Relaxed structures: CsClF2

Films of CsClF2 were cut with (010) or (100) faces. Each has the bulk's composition, and bare surfaces. Indices refer to the conventional cell of the ordered crystal (C2/m). The in-plane lattice was held at the bulk's, and all atoms relaxed.

The (010) surface of CsClF2 (C2/m), 12.1 Å film, relaxed in r2SCAN:
20
Lattice="5.5857 0.0492 0 -2.0734 8.3205 0 0 0 22.6923" pbc="T T F"
Cl 2.793 0.025 6.571
F 4.038 1.417 6.589
Cs -1.037 4.16 6.552
F -0.526 6.953 6.589
Cs 0 0 8.834
F 0.313 3.002 8.887
Cl 1.756 4.185 8.89
F 3.199 5.368 8.887
Cl 2.793 0.025 11.346
F 4.231 1.222 11.346
Cs -1.037 4.16 11.346
F -0.718 7.148 11.346
F 0.313 3.002 13.805
Cl 1.756 4.185 13.802
F 3.199 5.368 13.805
Cs 0 0 13.858
Cl 2.793 0.025 16.121
F 4.038 1.417 16.104
Cs -1.037 4.16 16.14
F -0.526 6.953 16.104

The (010) surface of CsClF2 (C2/m), 12.1 Å film, relaxed in PBEsol:
20
Lattice="5.6004 0.0012 0 -2.1502 8.3051 0 0 0 22.6923" pbc="T T F"
Cl 2.8 0.001 6.637
Cs -1.075 4.153 6.65
F 4.04 1.391 6.653
F -0.59 6.915 6.653
Cs 0 0 8.849
F 0.281 2.981 8.93
Cl 1.725 4.153 8.931
F 3.169 5.325 8.93
Cl 2.8 0.001 11.346
F 4.248 1.177 11.346
Cs -1.075 4.153 11.346
F -0.798 7.129 11.346
Cs 0 0 13.844
F 0.281 2.981 13.763
Cl 1.725 4.153 13.762
F 3.169 5.325 13.763
F 4.04 1.391 16.04
Cs -1.075 4.153 16.042
F -0.59 6.915 16.04
Cl 2.8 0.001 16.055

The (010) surface of CsClF2 (C2/m), 12.1 Å film, relaxed in HSE06:
20
Lattice="5.9798 -0.1097 0 -2.4559 8.2556 0 0 0 22.6923" pbc="T T F"
Cl 2.99 -0.055 6.552
F 4.351 1.188 6.565
Cs -1.228 4.128 6.552
F -0.827 6.958 6.565
Cs 0 0 8.807
F 0.23 3.052 8.878
Cl 1.762 4.073 8.879
F 3.294 5.094 8.878
Cl 2.99 -0.055 11.346
F 4.516 0.983 11.346
Cs -1.228 4.128 11.346
F -0.992 7.163 11.346
F 0.23 3.052 13.814
Cl 1.762 4.073 13.813
F 3.294 5.094 13.814
Cs 0 0 13.885
Cl 2.99 -0.055 16.14
F 4.351 1.188 16.127
Cs -1.228 4.128 16.14
F -0.827 6.958 16.127

The (100) surface of CsClF2 (C2/m), 12.5 Å film, relaxed in r2SCAN:
12
Lattice="5.5857 0 0 0 4.9183 0 0 0 23.6729" pbc="T T F"
F 5.413 0 6.583
Cl 3.957 0 7.71
Cs 1.15 2.459 7.706
F 2.455 0 8.866
F 0.791 2.459 10.643
Cs 2.146 0 11.836
Cl 4.939 2.459 11.836
F 3.502 2.459 13.03
F 1.838 0 14.806
Cl 0.335 0 15.963
Cs 3.142 2.459 15.967
F 4.466 0 17.09

The (100) surface of CsClF2 (C2/m), 12.5 Å film, relaxed in PBEsol:
12
Lattice="5.6004 0 0 0 4.8461 0 0 0 23.6729" pbc="T T F"
F 5.417 0 6.605
Cl 3.961 0 7.728
Cs 1.132 2.423 7.735
F 2.467 0 8.882
F 0.788 2.423 10.65
Cs 2.152 0 11.836
Cl 4.952 2.423 11.836
F 3.516 2.423 13.023
F 1.837 0 14.791
Cl 0.343 0 15.945
Cs 3.172 2.423 15.938
F 4.488 0 17.068

The (100) surface of CsClF2 (C2/m), 12.5 Å film, relaxed in HSE06:
12
Lattice="5.9812 0 0 0 4.9312 0 0 0 23.6729" pbc="T T F"
F 5.556 0 6.783
Cl 4.038 0 7.774
Cs 1.024 2.466 7.787
F 2.47 0 8.804
F 0.807 2.466 10.765
Cs 2.298 0 11.836
Cl 5.289 2.466 11.836
F 3.789 2.466 12.908
F 2.127 0 14.869
Cl 0.559 0 15.899
Cs 3.573 2.466 15.886
F 5.022 0 16.89
